Relaxed structures: CdZnSe2

A uniaxial stress strained CdZnSe2 along [0001]. Positive strain is tensile. The atoms and the rest of the lattice relaxed, so that the only stress is the imposed one.

CdZnSe2 (P3m1), +0.5% uniaxial strain along [0001], relaxed in PBEsol (Quantum ESPRESSO):
{"group": "P3m1", "cell": {"a": 4.119, "c": 6.872}, "sites": [["Cd", "1c", "2/3", "1/3", 0.0071], ["Se", "1a", 0, 0, 0.8544], ["Se", "1c", "2/3", "1/3", 0.3897], ["Zn", "1a", 0, 0, 0.4988]]}

CdZnSe2 (P3m1), +1% uniaxial strain along [0001], relaxed in PBEsol (Quantum ESPRESSO):
{"group": "P3m1", "cell": {"a": 4.111, "c": 6.906}, "sites": [["Cd", "1c", "2/3", "1/3", 0.0077], ["Se", "1a", 0, 0, 0.8537], ["Se", "1c", "2/3", "1/3", 0.3891], ["Zn", "1a", 0, 0, 0.4995]]}

CdZnSe2 (P3m1), +1.5% uniaxial strain along [0001], relaxed in PBEsol (Quantum ESPRESSO):
{"group": "P3m1", "cell": {"a": 4.105, "c": 6.94}, "sites": [["Cd", "1c", "2/3", "1/3", 0.0082], ["Se", "1a", 0, 0, 0.8532], ["Se", "1c", "2/3", "1/3", 0.3885], ["Zn", "1a", 0, 0, 0.5001]]}

CdZnSe2 (P3m1), +1.5% uniaxial strain along [0001], other dimensions held, relaxed in PBEsol (Quantum ESPRESSO):
{"group": "P3m1", "cell": {"a": 4.126, "c": 6.94}, "sites": [["Cd", "1c", "2/3", "1/3", 0.0074], ["Se", "1a", 0, 0, 0.8539], ["Se", "1c", "2/3", "1/3", 0.3888], ["Zn", "1a", 0, 0, 0.4999]]}
